Computed properties of Mo2InSn3 (Fmm2)

This crystal was built from MoSn2 (I4/mcm) by replacing 25% of the Sn by Pb in an ordered pattern, then replacing Pb by In.

Method
We optimised the atoms and lattice with plane-wave r2SCAN in our DFT code, keeping the symmetry. For comparison we relaxed it with the hybrid HSE06 (our DFT code), PBEsol (our DFT code) and the machine-learned potential PET-OMat-S.

Computing times, on virtual CPUs of a shared AMD EPYC server
Method | k-points | One run
r2SCAN (our DFT code) | 8×8×8 | 1.7 min on 1 CPU
PBEsol (our DFT code) | 8×8×8 | 54 s on 1 CPU
rSCAN (VASP) | 8×8×8 | not given
HSEsol (our DFT code) | 7×7×7 | 53 s on 6 CPUs
HSE06 (our DFT code) | 7×7×7 | 56 s on 6 CPUs
PET-OMat-S | n/a | under 1 s on 1 CPU
PBEsol+DMFT (w2dynamics) | 8×8×8 | not given
One run is the wall time to compute the 6-atom cell from scratch, at fixed geometry with those k-points, plus any analysis of its bands, orbitals and charges, which differs between methods. DMFT's k-points and times are for primitive cells, which can have fewer atoms, and one run covers its bands and all the iterations of its loop.

HSE06 tends to make a metal's bands too wide and its moments too large, so a GGA is often nearer to measurement. The density of states is a broadened average over interpolated bands, and can be 20% or more from the value at the Fermi level itself.

Structure
The crystal is orthorhombic, Fmm2 (No. 42), with a = 5.372 Å, b = 9.714 Å, c = 9.625 Å. Its sites are Mo 8b (1/4, 1/4, 0.251); In 4a (0, 0, 0.162); Sn 4a (0, 0, 0.836), 8c (0, 0.345, 0.001).

Properties
Property | r2SCAN | HSE06 | PBEsol | PET-OMat-S
Formation energy (eV/atom) | 0.114 | 0.092 | 0.030 | 0.076
Volume per atom (Å³) | 20.93 | 20.65 | 20.45 | 21.16
Bulk modulus (GPa) | n/a | n/a | 123 | 105
Density of states at E_F (states/eV per atom) | 0.58 | 0.46 | 0.61 | n/a
Shear modulus (GPa) | n/a | n/a | 69 | 60
Debye temperature from elasticity (K) | n/a | n/a | 336 | 314
Highest phonon at Γ (cm⁻¹) | 220 | 231 | 225 | 214

It has no band gap in r2SCAN, and the states at the Fermi level are mainly Mo d and Sn p. It has none in HSEsol or HSE06 either. Dynamical mean-field theory (PBEsol+DMFT in w2dynamics; U = 3.2 eV and J = 0.53 eV on Mo d) describes the paramagnet at 600 K. Such results depend on U and J. The paramagnet is a Fermi liquid. It has a mass enhancement of 1.1 and no large unscreened d moment.

Stability
At 0 K, r2SCAN finds no imaginary vibration at the zone centre. In r2SCAN it is unstable against its elements.